Crystal record: LiSbSn2O6 (R3)

The starting structure is that of ZnTiO3 (R3c), with Ti replaced by Sn and Zn replaced by equal parts of Li and Sb in one ordered arrangement.

PBE: plane-wave DFT (VASP), gave the structure
PBE0: hybrid DFT (VASP), at the PBE geometry
MACE-MPA-0: machine-learned potential, relaxed for itself
rSCAN: meta-GGA DFT (GPAW), at the PBE geometry

Computing times, on virtual CPUs of a shared server
Method | k-points | One run
PBE (VASP) | 5×5×5 | not given
rSCAN (GPAW) | 5×5×5 | 5.7 min on 4 CPUs
PBE0 (VASP) | 3×3×3 | not given
MACE-MPA-0 | n/a | under 1 s on 1 CPU
One run is the wall time to compute the 10-atom cell from scratch, at fixed geometry with those k-points, plus any analysis of its bands, orbitals and charges, which differs between methods.

In PBE, the valence edge lies off the points of symmetry and was only roughly located, which at times puts the hole mass 10% or more off.

The crystal is trigonal, R3 (No. 146, hexagonal axes), with a = 5.631 Å, c = 14.174 Å. Its sites are Li 3a (0, 0, 0.7073); O 9b (0.0450, 0.2972, 0.1080), 9b (0.0229, 0.6073, 0.2683); Sn 3a (0, 0, 0.5039), 3a (0, 0, 0.0001); Sb 3a (0, 0, 0.2188). Li has 6 O at 2.20 to 2.43 Å; Sn has 6 O at 2.04 to 2.19 Å; Sb has 6 O at 2.22 to 2.38 Å.

At 0 K, PBE finds no imaginary vibration at the zone centre.

Property | Method and value
Band gap (eV) | PBE gives 1.44, PBE0 gives 3.11, rSCAN gives 1.74
Formation energy (eV/atom) | PBE gives −1.531, MACE-MPA-0 gives −1.685
Volume per atom (Å³) | PBE gives 12.97, MACE-MPA-0 gives 12.95
Mean static permittivity | PBE gives 33.9
Bulk modulus (GPa) | PBE gives 86, MACE-MPA-0 gives 86
Harmonic-mean electron mass (m_e) | PBE gives 1.754
Harmonic-mean hole mass (m_e) | PBE gives 1.72
Long-wavelength refractive index | PBE gives 2.32

In PBE the gap is indirect; the valence edge is mainly O p and Sb s; the conduction edge is mainly O p and Sn s.